Trigonal MoMn2Ni from first principles

The starting structure is that of VCo2Ni (R-3m), with Co replaced by Mn, and V replaced by Mo.

VASP relaxed the atoms and the lattice in PBE, with PBE PAW potentials (Mn_pv, Ni_pv, Mo_pv), a 520 eV cutoff, Gaussian smearing of 0.1 eV and 6×6×6 k-points along the computed cell's own vectors. The spins are collinear and spin–orbit coupling is left out, so no moment has an orbital part. An atom's moment is the part within a sphere round it, so the atoms' moments needn't add up to the cell's. In a test, such moments on V to Ni lay typically 0.2 to 0.4 μB from measured ordered moments. In a test, a search of spin orders like the one below ended with antiparallel spins for three in four known antiferromagnets, and with parallel ones for seven in eight ferromagnets.

Computing times, on virtual CPUs of a shared Intel Xeon server
Method | k-points | Work | Runs | Total CPU time
PBE (VASP) | 6×6×6 | 1 cell of 12 atoms, relaxed | 6 | 5.9 h
A total includes any relaxation, mostly from another method's geometry, and further runs for band edges, spin states, other properties or references, whose cells and meshes can differ.

The PBE formation energy is against the pure elements, each relaxed by the same method, and has no fitted corrections. In a test on known compounds, such values lay typically 0.05 eV per atom from measured enthalpies, and over 0.18 in one case of ten.

The crystal is trigonal, R-3m (No. 166, hexagonal axes), with a = 5.152 Å, c = 19.002 Å. These and the sites are of the conventional cell, and the computed one has 12 atoms.

Element | Site | Position | Spin moment in PBE (μB)
Mn | 18h | 0.1716, 0.3432, 0.1095 | 1.24
Ni | 9e | 0, 1/2, 0 | 0.10
Mo | 3a | 0, 0, 0 | −0.38
Mo | 6c | 0, 0, 0.2202 | −0.39

Property | Method and value
Net spin moment of the 12-atom cell | PBE gives 6.82 μB
Formation energy | PBE gives 0.081 eV/atom
Volume | PBE gives 12.13 Å³ per atom

In PBE the state given has antiparallel spins that don't cancel, and no gap or one of under 0.1 eV. Its spins started with sizes of 4 μB on Mn and 1.5 μB on Ni. The crystal was first relaxed from a start with parallel spins, and two other patterns of signs were then tried at that geometry. The first state is the one given. The nearest other had antiparallel spins that cancel, and lay 17 meV per atom of Mn above it. An order that wasn't tried may lie lower. The relaxation kept the symmetry of the atoms and their starting spins. Any distortions of under 0.02 Å were then averaged out.

As the formation energy is positive, the crystal is unstable against its elements in this method.